Relaxed structures: CaGa3Si

Films of CaGa3Si with (100) faces were cut to different thicknesses. Each has the bulk's composition, and bare surfaces. The in-plane lattice was held at the bulk's, and all atoms relaxed.

CaGa3Si (I4mm), relaxed in PBE (GPAW):
{"group": "I4mm", "cell": {"a": 4.53, "c": 10.099}, "sites": [["Ca", "2a", 0, 0, 0.9984], ["Ga", "2a", 0, 0, 0.6199], ["Ga", "4b", 0, 0.5, 0.2524], ["Si", "2a", 0, 0, 0.3768]]}

The (100) surface of CaGa3Si (I4mm), 4.5 Å film, relaxed in PBE (GPAW):
10
Lattice="4.5305 0 0 0 10.0976 0 0 0 15.2567" pbc="T T F"
Ga 0 2.603 6.297
Ga 0 7.459 6.321
Ga 2.265 8.841 6.498
Si 2.265 1.305 6.572
Ca 2.265 5.037 6.706
Ca 0 10.086 8.55
Si 0 6.354 8.685
Ga 0 3.792 8.758
Ga 2.265 2.41 8.936
Ga 2.265 7.652 8.96

The (100) surface of CaGa3Si (I4mm), 6.8 Å film, relaxed in PBE (GPAW):
15
Lattice="4.5305 0 0 0 10.0976 0 0 0 17.5133" pbc="T T F"
Ga 0 2.549 6.371
Ga 0 7.515 6.39
Ga 2.265 8.839 6.405
Si 2.265 1.26 6.476
Ca 2.265 5.082 6.817
Ga 2.265 2.367 8.757
Ga 0 3.811 8.757
Si 0 6.306 8.757
Ga 2.265 7.739 8.757
Ca 0 10.068 8.757
Ca 2.265 5.082 10.696
Si 2.265 1.26 11.037
Ga 0 2.549 11.142
Ga 0 7.515 11.123
Ga 2.265 8.839 11.108

The (100) surface of CaGa3Si (I4mm), 9.0 Å film, relaxed in PBE (GPAW):
20
Lattice="4.5305 0 0 0 10.0976 0 0 0 19.77" pbc="T T F"
Ga 0 2.521 6.364
Ga 0 7.503 6.441
Ga 2.265 8.875 6.534
Si 2.265 1.263 6.565
Ca 2.265 5.077 6.813
Ga 0 3.836 8.711
Ga 2.265 2.495 8.77
Si 0 6.29 8.767
Ga 2.265 7.588 8.801
Ca 0 10.09 8.826
Ca 2.265 5.041 10.944
Si 2.265 1.241 11.003
Ga 0 2.539 10.969
Ga 0 7.543 11
Ga 2.265 8.885 11.059
Ca 0 0.028 12.957
Ga 0 3.826 13.236
Si 0 6.312 13.205
Ga 2.265 2.454 13.329
Ga 2.265 7.57 13.406
